CrFe2Co (I-4m2)

CrFe2Co was derived from CrFe2Rh (I-4m2) by replacing Rh by Co.

PBEsol: plane-wave DFT (Quantum ESPRESSO), gave the structure
MACE-MPA-0: machine-learned potential, relaxed for itself
optB86b-vdW: plane-wave DFT (VASP), at the PBEsol geometry

Computing times, on virtual CPUs of a shared AMD EPYC server
Method | k-points | One run
PBEsol (Quantum ESPRESSO) | 15×15×15 | 12 min on 8 CPUs
optB86b-vdW (VASP) | 15×15×15 | not given
MACE-MPA-0 | n/a | under 1 s on 1 CPU
PBEsol+DMFT (w2dynamics) | 20×20×20 | not given
One run is the wall time to compute the 4-atom cell from scratch, at fixed geometry with those k-points, plus any analysis of its bands, orbitals and charges, which differs between methods. DMFT's k-points and times are for primitive cells, which can have fewer atoms, and one run covers its bands and all the iterations of its loop.

The Fermi velocity is from interpolated bands, which at times puts it 10 to 20% too low. The density of states is a broadened average over interpolated bands, and can be 20% or more from the value at the Fermi level itself. The spins were started parallel, and another order may lie lower.

The crystal is tetragonal, I-4m2 (No. 119), with a = 3.451 Å, c = 6.882 Å. Its sites are Cr 2a (0, 0, 0); Fe 2b (0, 0, 1/2), 2d (1/2, 0, 1/4); Co 2c (0, 1/2, 1/4).

Formation energy (eV/atom): MACE-MPA-0 gives 0.072
Spin moment per atom (μB): optB86b-vdW gives 0.17
Volume per atom (Å³): MACE-MPA-0 gives 10.94
Bulk modulus (GPa): MACE-MPA-0 gives 135
Density of states at E_F (states/eV per atom): optB86b-vdW gives 1.24
Mean Fermi velocity (10⁵ m/s): optB86b-vdW gives 2.6

r2SCAN in the program GPAW has no result, as it relaxes the parent to another structure. RPA@PBEsol in the program VASP has no result, as its orbitals don't settle in one state in all of its runs. Dynamical mean-field theory (PBEsol+DMFT in w2dynamics; U = 7.3 eV and J = 0.88 eV on Co d; U = 4.5 eV and J = 0.7 eV on Cr d; U = 6.6 eV and J = 0.82 eV on Fe d) describes the paramagnet at 600 K. Such results depend on U and J. The paramagnet is a Fermi liquid. It has a mass enhancement of 1.7 and no large unscreened d moment.

At 0 K, MACE-MPA-0 finds no imaginary vibration in a supercell of 32 atoms.